Relaxed structures: CTe2

Biaxial strain was applied to CTe2 in the (001) plane. Positive strain is tensile. The atoms and the rest of the lattice relaxed, so that the only stress is the imposed one.

CTe2 (Pbcn), -1.6% biaxial strain in the (001) plane, relaxed in HSE06+D3 (VASP):
{"group": "Pbcn", "cell": {"a": 6.522, "b": 8.433, "c": 8.251}, "sites": [["C", "4c", 0, 0.35, 0.75], ["Te", "8d", 0.2388, 0.3455, 0.8809]]}

CTe2 (Pbcn), -1.6% biaxial strain in the (001) plane, relaxed in rVV10 (our DFT code):
{"group": "Pbcn", "cell": {"a": 6.327, "b": 8.103, "c": 7.743}, "sites": [["C", "4c", 0, 0.3649, 0.75], ["Te", "8d", 0.2497, 0.1453, 0.3922]]}

CTe2 (Pbcn), -1.6% biaxial strain in the (001) plane, relaxed in r2SCAN+D3(BJ) (our DFT code):
{"group": "Pbcn", "cell": {"a": 6.405, "b": 8.24, "c": 7.781}, "sites": [["C", "4c", 0, 0.3625, 0.75], ["Te", "8d", 0.2447, 0.3555, 0.8887]]}

CTe2 (Pbcn), -0.8% biaxial strain in the (001) plane, relaxed in HSE06+D3 (VASP):
{"group": "Pbcn", "cell": {"a": 6.575, "b": 8.502, "c": 8.219}, "sites": [["C", "4c", 0, 0.3509, 0.75], ["Te", "8d", 0.2378, 0.3465, 0.8803]]}

CTe2 (Pbcn), -0.8% biaxial strain in the (001) plane, relaxed in rVV10 (our DFT code):
{"group": "Pbcn", "cell": {"a": 6.378, "b": 8.168, "c": 7.684}, "sites": [["C", "4c", 0, 0.3651, 0.75], ["Te", "8d", 0.2495, 0.3553, 0.8919]]}

CTe2 (Pbcn), -0.8% biaxial strain in the (001) plane, relaxed in r2SCAN+D3(BJ) (our DFT code):
{"group": "Pbcn", "cell": {"a": 6.457, "b": 8.307, "c": 7.734}, "sites": [["C", "4c", 0, 0.3627, 0.75], ["Te", "8d", 0.2437, 0.3559, 0.8884]]}

CTe2 (Pbcn), +0.8% biaxial strain in the (001) plane, relaxed in HSE06+D3 (VASP):
{"group": "Pbcn", "cell": {"a": 6.681, "b": 8.639, "c": 8.131}, "sites": [["C", "4c", 0, 0.3525, 0.75], ["Te", "8d", 0.2361, 0.3486, 0.8792]]}

CTe2 (Pbcn), +0.8% biaxial strain in the (001) plane, relaxed in rVV10 (our DFT code):
{"group": "Pbcn", "cell": {"a": 6.481, "b": 8.3, "c": 7.577}, "sites": [["C", "4c", 0, 0.3655, 0.75], ["Te", "8d", 0.2477, 0.3564, 0.8911]]}

CTe2 (Pbcn), +0.8% biaxial strain in the (001) plane, relaxed in r2SCAN+D3(BJ) (our DFT code):
{"group": "Pbcn", "cell": {"a": 6.561, "b": 8.441, "c": 7.649}, "sites": [["C", "4c", 0, 0.3628, 0.75], ["Te", "8d", 0.2415, 0.3566, 0.8877]]}

CTe2 (Pbcn), +1.6% biaxial strain in the (001) plane, relaxed in HSE06+D3 (VASP):
{"group": "Pbcn", "cell": {"a": 6.734, "b": 8.708, "c": 8.071}, "sites": [["C", "4c", 0, 0.3535, 0.75], ["Te", "8d", 0.2354, 0.3497, 0.8787]]}

CTe2 (Pbcn), +1.6% biaxial strain in the (001) plane, relaxed in rVV10 (our DFT code):
{"group": "Pbcn", "cell": {"a": 6.532, "b": 8.366, "c": 7.527}, "sites": [["C", "4c", 0, 0.3657, 0.75], ["Te", "8d", 0.2467, 0.3569, 0.8908]]}

CTe2 (Pbcn), +1.6% biaxial strain in the (001) plane, relaxed in r2SCAN+D3(BJ) (our DFT code):
{"group": "Pbcn", "cell": {"a": 6.613, "b": 8.508, "c": 7.609}, "sites": [["C", "4c", 0, 0.363, 0.75], ["Te", "8d", 0.2404, 0.3569, 0.8875]]}

CTe2 (Pbcn), +1.6% biaxial strain in the (001) plane, other dimensions held, relaxed in HSE06+D3 (VASP):
{"group": "Pbcn", "cell": {"a": 6.734, "b": 8.708, "c": 8.154}, "sites": [["C", "4c", 0, 0.3516, 0.75], ["Te", "8d", 0.2345, 0.3479, 0.8785]]}

CTe2 (Pbcn), +1.6% biaxial strain in the (001) plane, other dimensions held, relaxed in rVV10 (our DFT code):
{"group": "Pbcn", "cell": {"a": 6.532, "b": 8.366, "c": 7.629}, "sites": [["C", "4c", 0, 0.3638, 0.75], ["Te", "8d", 0.2459, 0.3554, 0.8901]]}

CTe2 (Pbcn), +1.6% biaxial strain in the (001) plane, other dimensions held, relaxed in r2SCAN+D3(BJ) (our DFT code):
{"group": "Pbcn", "cell": {"a": 6.613, "b": 8.508, "c": 7.691}, "sites": [["C", "4c", 0, 0.3615, 0.75], ["Te", "8d", 0.2398, 0.3557, 0.8868]]}
